Computed properties of V2MoGe2 (P4/mbm)

This crystal was derived from Ti2MoGe2 (P4/mbm) by replacing Ti by V.

How was it computed?
Structure relaxed by r2SCAN in our DFT code. Relaxed separately: the hybrid HSE06 (our DFT code), PBEsol (our DFT code) and the machine-learned potential PET-OMAD-S.

Computing times, on virtual CPUs of a shared AMD EPYC server
Method | k-points | One run
r2SCAN (our DFT code) | 5×5×9 | 44 s on 1 CPU
PBEsol (our DFT code) | 5×5×9 | 22 s on 1 CPU
r2SCAN+D3(BJ)-ATM (our DFT code) | 5×5×9 | 31 s on 1 CPU
rMS-RPBEl (VASP) | 5×5×9 | not given
HSE06 (our DFT code) | 5×5×9 | 49 s on 6 CPUs
PET-OMAD-S | n/a | under 1 s on 1 CPU
One run is the wall time to compute the 10-atom cell from scratch, at fixed geometry with those k-points, plus any analysis of its bands, orbitals and charges, which differs between methods.

HSE06 tends to make a metal's bands too wide and its moments too large, so a GGA is often nearer to measurement. The density of states is a broadened average over interpolated bands, and can be 20% or more from the value at the Fermi level itself.

Where are the atoms?
{"space_group": "P4/mbm (No. 127)", "abc_angstrom": [6.588, 6.588, 3.307], "angles": [90, 90, 90], "sites": [["V", "4g", 0.3355, 0.1645, 0], ["Ge", "4h", 0.1356, 0.3644, 0.5], ["Mo", "2b", 0, 0, 0.5]]}

What does the calculation predict?
Property | r2SCAN | HSE06 | PBEsol | PET-OMAD-S
Formation energy (eV/atom) | −0.174 | −0.205 | −0.216 | −0.229
Volume per atom (Å³) | 14.35 | 14.14 | 14.11 | 14.10
Bulk modulus (GPa) | 192 | 205 | 195 | 179
Density of states at E_F (states/eV per atom) | 0.81 | 0.53 | 0.94 | n/a
Shear modulus (GPa) | 96 | 105 | 91 | 72
Debye temperature from elasticity (K) | 474 | 496 | 461 | 413
Highest phonon at Γ (cm⁻¹) | n/a | 342 | 333 | 322

It has no band gap in r2SCAN, and the states at the Fermi level are mainly V d and Mo d. It has none in HSE06 either.

What is known of its stability?
At 0 K, PBEsol finds no imaginary vibration at the zone centre.